Relaxed structures from a DFT study of Ti on Ge's site in Ge (Fd-3m)

They can include metastable forms and reference structures, such as a clean host or a free molecule. Learned potentials proposed many of the starting structures, and made any amorphous part.

A periodic cell (Ge127Ti, charge -2, net moment 2 μB), relaxed in r2SCAN with forces of up to 0.13 eV/Å left:
128
Lattice="11.353 -11.353 0 11.353 0 11.353 0 -11.353 11.353" pbc="T T T"
Ge 10.807 -9.311 1.942
Ti 10.825 -11.893 1.974
Ge 2.045 -0.563 1.952
Ge 7.82 -6.398 2.119
Ge 4.962 -3.539 2.118
Ge 6.38 -7.799 3.544
Ge 3.556 -4.978 3.541
Ge 12.17 -13.511 3.568
Ge 9.205 -10.53 3.556
Ge 13.482 -9.224 4.922
Ge 10.656 -12.05 4.964
Ge 7.75 -9.216 5.012
Ge 4.956 -6.399 4.977
Ge 10.649 -6.392 4.954
Ge 2.147 -3.607 5.013
Ge 7.806 -3.549 4.974
Ge 4.963 -0.704 4.954
Ge 12.051 -16.359 6.415
Ge 9.223 -13.481 6.359
Ge 14.91 -13.483 6.392
Ge 6.346 -10.656 6.417
Ge 12.077 -10.627 6.372
Ge 3.533 -7.82 6.404
Ge 9.22 -7.798 6.389
Ge 6.381 -4.971 6.394
Ge 10.636 -14.9 7.79
Ge 7.804 -12.071 7.792
Ge 13.479 -12.061 7.797
Ge 4.911 -9.261 7.849
Ge 10.644 -9.226 7.797
Ge 16.325 -9.219 7.787
Ge 2.093 -6.44 7.848
Ge 7.792 -6.396 7.819
Ge 13.488 -6.383 7.787
Ge 4.958 -3.56 7.82
Ge 10.66 -3.521 7.824
Ge 7.836 -0.693 7.825
Ge 14.89 -16.351 9.232
Ge 9.223 -16.324 9.217
Ge 6.377 -13.482 9.219
Ge 12.061 -13.487 9.22
Ge 17.745 -13.48 9.219
Ge 9.217 -10.645 9.219
Ge 14.906 -10.64 9.216
Ge 6.353 -7.815 9.231
Ge 12.066 -7.801 9.216
Ge 9.227 -4.963 9.219
Ge 12.097 -19.254 9.302
Ge 3.444 -10.606 9.303
Ge 10.642 -17.761 10.613
Ge 7.796 -14.909 10.63
Ge 13.473 -14.916 10.64
Ge 4.939 -12.062 10.614
Ge 10.637 -12.067 10.635
Ge 16.329 -12.056 10.638
Ge 7.786 -9.233 10.639
Ge 13.484 -9.222 10.633
Ge 19.196 -9.216 10.62
Ge 10.649 -6.38 10.638
Ge 16.326 -6.381 10.623
Ge 7.783 -3.572 10.643
Ge 13.491 -3.515 10.621
Ge 4.898 -6.453 10.68
Ge 10.981 -0.376 10.729
Ge 1.758 -9.585 10.881
Ge 20.625 -13.431 11.904
Ge 14.755 -19.301 11.973
Ge 17.765 -10.624 12.041
Ge 12.079 -4.943 12.042
Ge 9.258 -19.178 12.082
Ge 12.056 -16.35 12.06
Ge 17.706 -16.352 12.051
Ge 6.385 -16.328 12.07
Ge 3.53 -13.455 12.083
Ge 9.214 -13.489 12.059
Ge 14.9 -13.484 12.051
Ge 6.353 -10.65 12.059
Ge 12.061 -10.645 12.055
Ge 9.219 -7.807 12.05
Ge 14.906 -7.8 12.054
Ge 19.17 -12.057 13.447
Ge 10.649 -3.535 13.448
Ge 13.482 -17.792 13.456
Ge 10.643 -14.912 13.465
Ge 16.317 -14.907 13.469
Ge 7.792 -12.062 13.466
Ge 13.48 -12.066 13.471
Ge 4.911 -9.225 13.455
Ge 10.639 -9.226 13.47
Ge 16.328 -9.226 13.464
Ge 7.796 -6.39 13.47
Ge 13.478 -6.38 13.463
Ge 14.867 -22.046 14.866
Ge 12.014 -19.192 14.865
Ge 17.718 -19.179 14.869
Ge 9.221 -16.32 14.904
Ge 14.881 -16.338 14.869
Ge 20.581 -16.307 14.873
Ge 6.387 -13.487 14.905
Ge 12.054 -13.487 14.894
Ge 17.752 -13.477 14.873
Ge 9.217 -10.65 14.893
Ge 14.901 -10.639 14.889
Ge 12.066 -7.806 14.889
Ge 16.317 -17.742 16.289
Ge 13.479 -14.914 16.3
Ge 19.156 -14.902 16.294
Ge 10.647 -12.057 16.316
Ge 16.325 -12.067 16.296
Ge 7.791 -9.227 16.301
Ge 13.471 -9.235 16.318
Ge 10.639 -6.381 16.296
Ge 17.747 -22.01 17.743
Ge 14.894 -19.166 17.714
Ge 20.576 -19.162 17.712
Ge 12.051 -16.314 17.742
Ge 17.735 -16.323 17.717
Ge 9.229 -13.479 17.746
Ge 14.896 -13.482 17.712
Ge 12.058 -10.648 17.758
Ge 19.16 -17.738 19.131
Ge 16.32 -14.899 19.131
Ge 13.505 -12.073 19.154
Ge 10.634 -9.2 19.153
Ge 20.643 -22.014 20.607
Ge 17.751 -19.161 20.57
Ge 14.898 -16.31 20.57
Ge 12.045 -13.421 20.607

A periodic cell (Ge127Ti, charge -1, net moment 1 μB), relaxed in r2SCAN with forces of up to 0.11 eV/Å left:
128
Lattice="11.353 -11.353 0 11.353 0 11.353 0 -11.353 11.353" pbc="T T T"
Ge 10.768 -9.319 2.009
Ge 2.037 -0.581 2.002
Ti 10.832 -11.873 2.054
Ge 7.824 -6.39 2.138
Ge 4.964 -3.53 2.137
Ge 12.154 -13.549 3.593
Ge 9.155 -10.552 3.599
Ge 6.383 -7.795 3.553
Ge 3.557 -4.969 3.553
Ge 13.483 -9.224 4.938
Ge 10.632 -12.073 4.982
Ge 4.964 -6.388 4.991
Ge 10.654 -6.378 4.97
Ge 7.817 -3.538 4.989
Ge 4.977 -0.699 4.968
Ge 7.755 -9.173 5.058
Ge 2.179 -3.595 5.056
Ge 12.054 -16.346 6.424
Ge 9.212 -13.496 6.396
Ge 14.931 -13.464 6.42
Ge 6.361 -10.654 6.424
Ge 12.072 -10.635 6.378
Ge 3.544 -7.809 6.411
Ge 9.242 -7.775 6.422
Ge 6.392 -4.962 6.403
Ge 10.642 -14.905 7.817
Ge 7.802 -12.066 7.817
Ge 13.477 -12.059 7.815
Ge 4.938 -9.241 7.843
Ge 10.648 -9.23 7.815
Ge 16.327 -9.217 7.803
Ge 2.113 -6.417 7.845
Ge 7.801 -6.373 7.84
Ge 13.49 -6.381 7.803
Ge 4.98 -3.553 7.838
Ge 10.668 -3.497 7.851
Ge 7.858 -0.686 7.851
Ge 9.224 -16.335 9.237
Ge 14.901 -16.335 9.243
Ge 6.374 -13.485 9.237
Ge 12.064 -13.485 9.238
Ge 17.762 -13.47 9.24
Ge 9.221 -10.643 9.238
Ge 14.907 -10.635 9.231
Ge 6.371 -7.807 9.243
Ge 12.071 -7.8 9.231
Ge 9.236 -4.944 9.242
Ge 12.109 -19.232 9.287
Ge 3.478 -10.6 9.284
Ge 10.656 -17.766 10.632
Ge 7.798 -14.911 10.643
Ge 4.942 -12.053 10.63
Ge 16.329 -12.056 10.649
Ge 13.49 -9.216 10.65
Ge 19.193 -9.214 10.636
Ge 16.329 -6.378 10.638
Ge 13.494 -3.517 10.636
Ge 13.482 -14.909 10.655
Ge 10.645 -12.061 10.652
Ge 7.796 -9.227 10.655
Ge 4.908 -6.446 10.68
Ge 10.65 -6.378 10.65
Ge 7.794 -3.557 10.675
Ge 1.811 -9.549 10.823
Ge 11.044 -0.314 10.776
Ge 20.665 -13.398 11.914
Ge 14.767 -19.292 11.985
Ge 9.259 -19.182 12.096
Ge 6.384 -16.323 12.083
Ge 12.058 -16.339 12.071
Ge 17.71 -16.35 12.064
Ge 9.219 -13.488 12.066
Ge 14.906 -13.479 12.069
Ge 3.525 -13.449 12.094
Ge 6.366 -10.65 12.07
Ge 12.068 -10.638 12.073
Ge 17.763 -10.627 12.056
Ge 9.227 -7.803 12.069
Ge 14.913 -7.795 12.07
Ge 12.08 -4.947 12.056
Ge 13.483 -17.783 13.46
Ge 10.644 -14.905 13.479
Ge 16.315 -14.914 13.481
Ge 7.801 -12.063 13.478
Ge 13.488 -12.06 13.487
Ge 19.161 -12.061 13.481
Ge 4.924 -9.223 13.46
Ge 10.648 -9.219 13.488
Ge 16.33 -9.225 13.481
Ge 7.793 -6.393 13.481
Ge 13.482 -6.378 13.481
Ge 10.645 -3.548 13.477
Ge 14.878 -22.031 14.878
Ge 12.028 -19.182 14.879
Ge 17.72 -19.178 14.887
Ge 9.226 -16.312 14.919
Ge 14.883 -16.342 14.887
Ge 20.568 -16.317 14.892
Ge 6.395 -13.482 14.918
Ge 12.06 -13.482 14.904
Ge 17.743 -13.491 14.893
Ge 9.225 -10.649 14.903
Ge 14.907 -10.635 14.909
Ge 12.071 -7.8 14.909
Ge 16.317 -17.745 16.305
Ge 13.482 -14.908 16.311
Ge 19.154 -14.906 16.314
Ge 10.653 -12.055 16.325
Ge 16.333 -12.061 16.311
Ge 7.8 -9.226 16.311
Ge 13.48 -9.226 16.332
Ge 10.645 -6.373 16.31
Ge 14.896 -19.165 17.732
Ge 20.58 -19.158 17.723
Ge 17.734 -16.327 17.734
Ge 14.903 -13.481 17.723
Ge 17.761 -22 17.764
Ge 12.061 -16.3 17.765
Ge 9.239 -13.468 17.762
Ge 12.064 -10.643 17.763
Ge 19.162 -17.74 19.144
Ge 16.322 -14.898 19.143
Ge 13.514 -12.063 19.159
Ge 10.645 -9.194 19.16
Ge 20.67 -21.997 20.639
Ge 17.752 -19.158 20.583
Ge 14.903 -16.309 20.582
Ge 12.066 -13.394 20.639

A periodic cell (Ge127Ti, charge +1, net moment 1 μB), relaxed in r2SCAN:
128
Lattice="11.353 -11.353 0 11.353 0 11.353 0 -11.353 11.353" pbc="T T T"
Ti 10.799 -11.907 1.98
Ge 10.764 -9.323 2.003
Ge 2.031 -0.589 2
Ge 7.828 -6.389 2.134
Ge 4.965 -3.525 2.134
Ge 6.379 -7.791 3.534
Ge 3.561 -4.974 3.533
Ge 12.128 -13.528 3.592
Ge 9.178 -10.576 3.594
Ge 13.481 -9.226 4.949
Ge 10.623 -12.082 5.004
Ge 7.75 -9.169 5.034
Ge 4.966 -6.387 4.981
Ge 10.65 -6.381 4.969
Ge 2.184 -3.602 5.033
Ge 7.813 -3.541 4.984
Ge 4.973 -0.703 4.969
Ge 12.051 -16.34 6.406
Ge 9.197 -13.508 6.402
Ge 14.922 -13.465 6.407
Ge 6.366 -10.656 6.405
Ge 12.071 -10.637 6.384
Ge 3.545 -7.808 6.391
Ge 9.242 -7.785 6.407
Ge 6.39 -4.964 6.392
Ge 10.642 -14.908 7.816
Ge 7.798 -12.064 7.817
Ge 13.478 -12.062 7.816
Ge 4.944 -9.234 7.827
Ge 10.645 -9.23 7.816
Ge 16.323 -9.222 7.812
Ge 2.12 -6.411 7.829
Ge 7.798 -6.382 7.825
Ge 13.486 -6.386 7.811
Ge 4.971 -3.557 7.825
Ge 10.664 -3.499 7.843
Ge 7.853 -0.691 7.842
Ge 9.222 -16.334 9.231
Ge 14.899 -16.334 9.229
Ge 6.374 -13.486 9.231
Ge 12.063 -13.487 9.231
Ge 17.745 -13.461 9.22
Ge 9.22 -10.644 9.231
Ge 14.903 -10.639 9.232
Ge 6.372 -7.807 9.229
Ge 12.068 -7.804 9.231
Ge 9.247 -4.961 9.22
Ge 12.121 -19.219 9.273
Ge 3.489 -10.585 9.271
Ge 10.664 -17.76 10.624
Ge 7.805 -14.904 10.645
Ge 13.479 -14.913 10.647
Ge 10.64 -12.067 10.648
Ge 4.947 -12.043 10.623
Ge 7.793 -9.228 10.647
Ge 19.19 -9.22 10.642
Ge 16.327 -6.381 10.645
Ge 7.765 -3.588 10.622
Ge 13.488 -3.519 10.642
Ge 16.321 -12.062 10.654
Ge 13.48 -9.227 10.653
Ge 4.917 -6.437 10.664
Ge 10.644 -6.386 10.653
Ge 1.855 -9.501 10.815
Ge 10.968 -0.388 10.781
Ge 20.592 -13.468 11.948
Ge 14.787 -19.272 11.985
Ge 9.263 -19.178 12.073
Ge 17.708 -16.351 12.065
Ge 6.388 -16.318 12.067
Ge 12.059 -16.337 12.062
Ge 9.22 -13.487 12.067
Ge 14.898 -13.489 12.061
Ge 3.528 -13.444 12.072
Ge 6.368 -10.648 12.062
Ge 12.059 -10.648 12.068
Ge 17.757 -10.636 12.055
Ge 9.218 -7.809 12.061
Ge 14.907 -7.802 12.058
Ge 12.072 -4.951 12.054
Ge 13.479 -17.782 13.458
Ge 10.646 -14.907 13.48
Ge 16.303 -14.92 13.48
Ge 7.799 -12.061 13.48
Ge 13.48 -12.071 13.484
Ge 19.141 -12.083 13.5
Ge 4.923 -9.226 13.458
Ge 10.636 -9.227 13.484
Ge 16.322 -9.229 13.48
Ge 7.786 -6.403 13.48
Ge 13.478 -6.386 13.48
Ge 10.624 -3.567 13.498
Ge 14.871 -22.028 14.876
Ge 12.033 -19.189 14.876
Ge 17.71 -19.181 14.888
Ge 14.879 -16.35 14.888
Ge 9.227 -16.314 14.911
Ge 20.551 -16.335 14.907
Ge 6.393 -13.48 14.911
Ge 12.057 -13.488 14.903
Ge 17.723 -13.508 14.907
Ge 9.221 -10.65 14.902
Ge 14.898 -10.642 14.896
Ge 12.063 -7.808 14.896
Ge 16.309 -17.751 16.315
Ge 13.482 -14.911 16.316
Ge 19.139 -14.92 16.33
Ge 10.651 -12.057 16.326
Ge 16.317 -12.062 16.314
Ge 7.797 -9.226 16.314
Ge 13.481 -9.225 16.323
Ge 10.644 -6.389 16.315
Ge 14.893 -19.169 17.738
Ge 20.572 -19.161 17.727
Ge 17.721 -16.339 17.744
Ge 14.9 -13.487 17.728
Ge 17.753 -21.995 17.758
Ge 12.065 -16.307 17.759
Ge 9.235 -13.472 17.751
Ge 12.066 -10.641 17.75
Ge 19.158 -17.745 19.156
Ge 16.316 -14.902 19.156
Ge 13.518 -12.048 19.158
Ge 10.658 -9.19 19.158
Ge 20.663 -21.988 20.619
Ge 17.747 -19.163 20.583
Ge 14.898 -16.314 20.582
Ge 12.075 -13.397 20.621

A periodic cell (Ge127Ti), relaxed in r2SCAN:
128
Lattice="11.353 -11.353 0 11.353 0 11.353 0 -11.353 11.353" pbc="T T T"
Ti 10.788 -11.908 1.977
Ge 10.805 -9.339 1.98
Ge 2.008 -0.549 1.979
Ge 7.835 -6.388 2.114
Ge 4.963 -3.517 2.114
Ge 6.386 -7.783 3.525
Ge 3.567 -4.964 3.526
Ge 12.114 -13.524 3.593
Ge 9.184 -10.592 3.596
Ge 13.484 -9.221 4.949
Ge 10.622 -12.086 5.01
Ge 7.761 -9.173 5.015
Ge 4.972 -6.379 4.972
Ge 10.656 -6.385 4.955
Ge 2.176 -3.59 5.015
Ge 7.814 -3.537 4.968
Ge 4.965 -0.696 4.955
Ge 12.057 -16.337 6.399
Ge 9.198 -13.509 6.411
Ge 14.92 -13.462 6.397
Ge 6.367 -10.649 6.399
Ge 12.069 -10.636 6.38
Ge 3.549 -7.801 6.38
Ge 9.244 -7.785 6.396
Ge 6.396 -4.955 6.385
Ge 10.645 -14.913 7.818
Ge 7.794 -12.061 7.818
Ge 13.477 -12.064 7.813
Ge 4.953 -9.22 7.817
Ge 10.643 -9.229 7.813
Ge 16.326 -9.219 7.805
Ge 2.132 -6.397 7.815
Ge 7.804 -6.377 7.815
Ge 13.488 -6.381 7.806
Ge 4.975 -3.548 7.816
Ge 10.668 -3.506 7.825
Ge 7.848 -0.684 7.824
Ge 9.226 -16.336 9.235
Ge 14.905 -16.326 9.225
Ge 6.368 -13.478 9.234
Ge 12.062 -13.486 9.229
Ge 17.747 -13.449 9.213
Ge 9.219 -10.642 9.229
Ge 14.904 -10.637 9.221
Ge 6.379 -7.799 9.224
Ge 12.067 -7.799 9.222
Ge 9.254 -4.958 9.214
Ge 12.127 -19.204 9.256
Ge 3.494 -10.576 9.26
Ge 10.668 -17.766 10.626
Ge 7.803 -14.901 10.637
Ge 13.483 -14.911 10.646
Ge 10.639 -12.067 10.645
Ge 4.938 -12.038 10.626
Ge 7.795 -9.224 10.645
Ge 13.483 -9.223 10.645
Ge 19.193 -9.217 10.639
Ge 16.326 -6.38 10.639
Ge 7.772 -3.579 10.605
Ge 13.488 -3.513 10.639
Ge 16.321 -12.057 10.651
Ge 4.929 -6.425 10.655
Ge 10.647 -6.385 10.652
Ge 1.879 -9.461 10.782
Ge 10.911 -0.444 10.769
Ge 14.801 -19.256 11.987
Ge 20.572 -13.493 12.007
Ge 9.275 -19.19 12.081
Ge 6.388 -16.315 12.063
Ge 12.062 -16.336 12.059
Ge 17.718 -16.34 12.067
Ge 9.219 -13.486 12.061
Ge 14.898 -13.482 12.058
Ge 3.514 -13.431 12.08
Ge 6.367 -10.643 12.058
Ge 12.061 -10.644 12.057
Ge 17.757 -10.63 12.051
Ge 9.221 -7.807 12.058
Ge 14.906 -7.799 12.056
Ge 12.073 -4.948 12.052
Ge 13.487 -17.777 13.457
Ge 10.649 -14.905 13.474
Ge 16.307 -14.913 13.48
Ge 7.801 -12.057 13.472
Ge 13.48 -12.064 13.48
Ge 19.123 -12.084 13.507
Ge 4.928 -9.221 13.458
Ge 10.642 -9.226 13.479
Ge 16.324 -9.224 13.478
Ge 7.794 -6.4 13.481
Ge 13.482 -6.382 13.477
Ge 10.624 -3.585 13.509
Ge 14.866 -22.017 14.867
Ge 12.042 -19.188 14.866
Ge 17.716 -19.174 14.887
Ge 9.229 -16.315 14.901
Ge 14.883 -16.341 14.887
Ge 20.553 -16.344 14.924
Ge 6.389 -13.474 14.9
Ge 12.058 -13.482 14.896
Ge 17.716 -13.506 14.92
Ge 9.222 -10.646 14.894
Ge 14.899 -10.638 14.893
Ge 12.065 -7.804 14.892
Ge 16.315 -17.744 16.312
Ge 13.483 -14.905 16.31
Ge 19.142 -14.919 16.335
Ge 10.65 -12.055 16.319
Ge 16.31 -12.06 16.321
Ge 7.801 -9.223 16.309
Ge 13.481 -9.223 16.317
Ge 10.647 -6.398 16.324
Ge 17.748 -21.992 17.743
Ge 14.898 -19.16 17.734
Ge 20.575 -19.168 17.735
Ge 12.067 -16.308 17.745
Ge 17.723 -16.335 17.749
Ge 9.233 -13.471 17.742
Ge 14.892 -13.483 17.733
Ge 12.066 -10.638 17.743
Ge 19.163 -17.745 19.156
Ge 16.314 -14.897 19.157
Ge 13.511 -12.043 19.16
Ge 10.664 -9.197 19.162
Ge 20.653 -21.994 20.614
Ge 17.749 -19.16 20.581
Ge 14.897 -16.309 20.582
Ge 12.065 -13.405 20.611

A periodic cell (Ge127Ti, charge -2, net moment 2 μB), relaxed in r2SCAN:
128
Lattice="11.353 -11.353 0 11.353 0 11.353 0 -11.353 11.353" pbc="T T T"
Ge 10.84 -9.352 1.93
Ge 2.003 -0.503 1.913
Ti 10.74 -11.955 1.985
Ge 7.826 -6.401 2.107
Ge 4.952 -3.527 2.108
Ge 12.173 -13.492 3.542
Ge 6.382 -7.796 3.529
Ge 3.553 -4.968 3.53
Ge 9.201 -10.54 3.554
Ge 13.491 -9.216 4.927
Ge 10.655 -6.399 4.95
Ge 4.953 -0.697 4.947
Ge 10.64 -12.067 4.965
Ge 7.759 -9.207 5.003
Ge 4.964 -6.388 4.962
Ge 2.139 -3.589 4.998
Ge 7.807 -3.549 4.965
Ge 12.058 -16.35 6.404
Ge 9.219 -13.49 6.375
Ge 14.905 -13.477 6.378
Ge 6.354 -10.647 6.403
Ge 12.073 -10.633 6.352
Ge 3.545 -7.808 6.383
Ge 9.229 -7.799 6.381
Ge 6.385 -4.967 6.384
Ge 10.635 -14.913 7.804
Ge 7.798 -12.071 7.801
Ge 13.476 -12.06 7.793
Ge 4.933 -9.24 7.833
Ge 10.647 -9.234 7.793
Ge 16.326 -9.223 7.795
Ge 2.112 -6.424 7.831
Ge 7.806 -6.391 7.81
Ge 13.484 -6.382 7.795
Ge 4.961 -3.55 7.806
Ge 10.664 -3.516 7.821
Ge 7.836 -0.691 7.817
Ge 9.226 -16.339 9.229
Ge 14.897 -16.336 9.218
Ge 6.371 -13.48 9.226
Ge 12.061 -13.485 9.214
Ge 17.741 -13.469 9.203
Ge 9.219 -10.643 9.215
Ge 14.901 -10.643 9.21
Ge 6.369 -7.805 9.22
Ge 12.061 -7.805 9.21
Ge 9.236 -4.96 9.209
Ge 12.132 -19.244 9.285
Ge 3.467 -10.579 9.283
Ge 10.657 -17.779 10.623
Ge 7.797 -14.912 10.634
Ge 13.477 -14.912 10.64
Ge 4.932 -12.055 10.622
Ge 10.638 -12.07 10.638
Ge 16.323 -12.06 10.638
Ge 7.793 -9.23 10.641
Ge 13.483 -9.224 10.636
Ge 19.2 -9.222 10.626
Ge 10.647 -6.384 10.639
Ge 16.323 -6.386 10.634
Ge 7.767 -3.582 10.618
Ge 13.488 -3.508 10.626
Ge 4.917 -6.436 10.66
Ge 10.94 -0.417 10.768
Ge 1.835 -9.529 10.861
Ge 20.578 -13.486 11.946
Ge 14.788 -19.27 11.979
Ge 17.762 -10.633 12.035
Ge 12.072 -4.943 12.034
Ge 9.272 -19.199 12.088
Ge 17.709 -16.35 12.056
Ge 6.381 -16.323 12.067
Ge 12.061 -16.348 12.052
Ge 9.215 -13.49 12.056
Ge 14.902 -13.486 12.05
Ge 3.507 -13.433 12.088
Ge 6.355 -10.643 12.053
Ge 12.06 -10.645 12.053
Ge 9.218 -7.804 12.051
Ge 14.903 -7.804 12.055
Ge 13.485 -17.787 13.462
Ge 10.645 -14.916 13.467
Ge 16.314 -14.912 13.481
Ge 7.791 -12.062 13.467
Ge 13.481 -12.07 13.475
Ge 19.145 -12.069 13.478
Ge 4.92 -9.222 13.465
Ge 10.637 -9.227 13.476
Ge 16.329 -9.234 13.466
Ge 7.798 -6.392 13.482
Ge 13.474 -6.38 13.465
Ge 10.643 -3.562 13.479
Ge 14.855 -22.039 14.847
Ge 12.021 -19.198 14.85
Ge 17.718 -19.177 14.876
Ge 9.222 -16.326 14.896
Ge 14.88 -16.342 14.877
Ge 20.577 -16.323 14.895
Ge 6.38 -13.484 14.897
Ge 12.055 -13.49 14.89
Ge 17.734 -13.484 14.895
Ge 9.213 -10.65 14.891
Ge 14.899 -10.641 14.888
Ge 12.064 -7.806 14.888
Ge 16.318 -17.743 16.305
Ge 13.483 -14.911 16.31
Ge 19.152 -14.909 16.312
Ge 10.648 -12.059 16.314
Ge 16.313 -12.068 16.315
Ge 7.795 -9.224 16.312
Ge 13.475 -9.232 16.318
Ge 10.64 -6.394 16.316
Ge 17.742 -22.009 17.733
Ge 14.897 -19.162 17.723
Ge 20.579 -19.171 17.732
Ge 12.051 -16.313 17.734
Ge 17.733 -16.326 17.732
Ge 9.227 -13.479 17.736
Ge 14.888 -13.479 17.73
Ge 12.06 -10.646 17.749
Ge 19.159 -17.746 19.149
Ge 16.316 -14.901 19.148
Ge 13.502 -12.058 19.169
Ge 10.651 -9.208 19.171
Ge 20.648 -22.027 20.61
Ge 17.748 -19.166 20.576
Ge 14.895 -16.312 20.575
Ge 12.037 -13.41 20.61

A periodic cell (Ge127Ti, charge -1, net moment 1 μB), relaxed in r2SCAN with forces of up to 0.11 eV/Å left:
128
Lattice="11.353 -11.353 0 11.353 0 11.353 0 -11.353 11.353" pbc="T T T"
Ti 10.775 -11.908 2.025
Ge 10.798 -9.348 2.004
Ge 2.014 -0.533 1.976
Ge 7.834 -6.39 2.125
Ge 4.961 -3.522 2.125
Ge 6.384 -7.784 3.539
Ge 3.559 -4.961 3.544
Ge 12.156 -13.53 3.574
Ge 9.159 -10.562 3.61
Ge 13.492 -9.217 4.946
Ge 10.63 -12.078 4.983
Ge 7.755 -9.172 5.04
Ge 4.969 -6.379 4.981
Ge 10.659 -6.385 4.967
Ge 2.164 -3.583 5.035
Ge 7.815 -3.537 4.981
Ge 4.966 -0.694 4.965
Ge 12.062 -16.347 6.414
Ge 9.213 -13.501 6.399
Ge 14.921 -13.463 6.406
Ge 6.359 -10.649 6.413
Ge 12.072 -10.636 6.368
Ge 3.552 -7.803 6.396
Ge 9.244 -7.781 6.411
Ge 6.395 -4.957 6.397
Ge 10.643 -14.913 7.82
Ge 7.801 -12.066 7.817
Ge 13.475 -12.059 7.815
Ge 4.95 -9.227 7.838
Ge 10.65 -9.235 7.813
Ge 16.329 -9.217 7.815
Ge 2.128 -6.407 7.839
Ge 7.811 -6.373 7.832
Ge 13.492 -6.381 7.815
Ge 4.977 -3.542 7.827
Ge 10.672 -3.503 7.845
Ge 7.854 -0.682 7.844
Ge 9.232 -16.338 9.245
Ge 14.909 -16.326 9.234
Ge 6.377 -13.479 9.242
Ge 12.063 -13.486 9.234
Ge 17.754 -13.458 9.227
Ge 9.221 -10.643 9.234
Ge 14.904 -10.637 9.229
Ge 6.38 -7.798 9.235
Ge 12.067 -7.803 9.227
Ge 9.245 -4.945 9.235
Ge 12.132 -19.222 9.276
Ge 3.49 -10.58 9.274
Ge 10.667 -17.775 10.638
Ge 7.806 -14.908 10.649
Ge 4.938 -12.047 10.635
Ge 19.201 -9.216 10.645
Ge 16.33 -6.381 10.648
Ge 7.779 -3.564 10.645
Ge 13.493 -3.511 10.643
Ge 13.483 -14.91 10.653
Ge 10.643 -12.065 10.654
Ge 16.327 -12.056 10.656
Ge 7.799 -9.225 10.654
Ge 13.486 -9.221 10.656
Ge 4.921 -6.434 10.672
Ge 10.65 -6.383 10.655
Ge 1.855 -9.507 10.81
Ge 10.99 -0.368 10.789
Ge 14.788 -19.272 11.991
Ge 20.615 -13.452 11.963
Ge 9.276 -19.193 12.103
Ge 6.388 -16.318 12.079
Ge 12.063 -16.338 12.066
Ge 17.713 -16.345 12.071
Ge 9.22 -13.485 12.071
Ge 14.9 -13.48 12.064
Ge 3.513 -13.433 12.098
Ge 6.367 -10.643 12.064
Ge 12.064 -10.642 12.071
Ge 17.767 -10.631 12.057
Ge 9.226 -7.805 12.067
Ge 14.909 -7.797 12.069
Ge 12.076 -4.946 12.053
Ge 13.487 -17.781 13.466
Ge 10.65 -14.906 13.483
Ge 16.307 -14.915 13.488
Ge 7.799 -12.057 13.483
Ge 13.485 -12.064 13.493
Ge 19.146 -12.072 13.507
Ge 4.931 -9.219 13.466
Ge 10.644 -9.224 13.494
Ge 16.331 -9.229 13.483
Ge 7.796 -6.396 13.489
Ge 13.481 -6.377 13.485
Ge 10.639 -3.566 13.498
Ge 14.874 -22.022 14.867
Ge 12.035 -19.184 14.871
Ge 17.719 -19.174 14.89
Ge 9.228 -16.315 14.912
Ge 14.883 -16.344 14.891
Ge 20.566 -16.328 14.906
Ge 6.388 -13.478 14.91
Ge 12.062 -13.485 14.909
Ge 17.731 -13.5 14.906
Ge 9.219 -10.644 14.908
Ge 14.905 -10.637 14.904
Ge 12.07 -7.802 14.904
Ge 16.318 -17.744 16.319
Ge 13.487 -14.911 16.324
Ge 19.151 -14.914 16.328
Ge 10.651 -12.056 16.329
Ge 16.321 -12.068 16.32
Ge 7.797 -9.221 16.323
Ge 13.484 -9.224 16.331
Ge 10.645 -6.386 16.322
Ge 14.9 -19.16 17.74
Ge 20.582 -19.163 17.735
Ge 17.734 -16.33 17.747
Ge 14.9 -13.482 17.738
Ge 17.752 -21.999 17.758
Ge 12.062 -16.308 17.76
Ge 9.235 -13.471 17.757
Ge 12.067 -10.64 17.755
Ge 19.168 -17.743 19.16
Ge 16.324 -14.899 19.161
Ge 13.514 -12.051 19.169
Ge 10.658 -9.196 19.17
Ge 20.668 -22 20.631
Ge 17.755 -19.158 20.589
Ge 14.903 -16.307 20.589
Ge 12.06 -13.395 20.629

A periodic cell (Ge53Ti), relaxed in r2SCAN with forces of up to 0.24 eV/Å left:
54
Lattice="8.5147 -8.5147 0 8.5147 0 8.5147 0 -8.5147 8.5147" pbc="T T T"
Ti 8.739 -8.295 1.292
Ge 7.81 -6.178 2.141
Ge 2.341 -0.709 2.144
Ge 4.957 -3.559 2.166
Ge 9.271 -10.637 3.526
Ge 6.392 -7.751 3.529
Ge 3.53 -4.982 3.578
Ge 7.831 -9.195 4.924
Ge 4.903 -6.415 5.022
Ge 10.658 -6.372 4.962
Ge 2.097 -3.611 5.023
Ge 7.784 -3.542 4.993
Ge 4.973 -0.731 4.994
Ge 6.409 -10.618 6.348
Ge 12.045 -10.664 6.394
Ge 9.238 -7.792 6.38
Ge 6.365 -4.983 6.394
Ge 9.209 -13.587 6.489
Ge 3.441 -7.813 6.488
Ge 7.858 -0.657 7.671
Ge 7.811 -12.044 7.774
Ge 4.982 -9.218 7.772
Ge 10.644 -9.22 7.796
Ge 7.808 -6.386 7.795
Ge 13.489 -6.375 7.787
Ge 4.897 -3.616 7.808
Ge 10.654 -3.541 7.788
Ge 1.795 -6.715 8.078
Ge 14.903 -10.641 9.126
Ge 11.946 -13.596 9.188
Ge 6.351 -13.416 9.198
Ge 3.615 -10.68 9.199
Ge 9.226 -10.642 9.226
Ge 6.387 -7.804 9.225
Ge 12.071 -7.792 9.213
Ge 9.236 -4.959 9.212
Ge 10.67 -12.057 10.619
Ge 7.811 -9.218 10.636
Ge 13.517 -9.212 10.595
Ge 4.971 -6.362 10.618
Ge 10.645 -6.383 10.633
Ge 7.814 -3.514 10.593
Ge 14.919 -13.455 12.026
Ge 12.09 -10.621 12.028
Ge 12.142 -16.292 12.113
Ge 9.255 -13.404 12.111
Ge 6.393 -10.636 12.072
Ge 9.227 -7.799 12.067
Ge 13.503 -12.041 13.442
Ge 10.667 -9.222 13.457
Ge 7.802 -6.361 13.456
Ge 14.888 -16.3 14.858
Ge 12.088 -13.457 14.883
Ge 9.245 -10.656 14.858
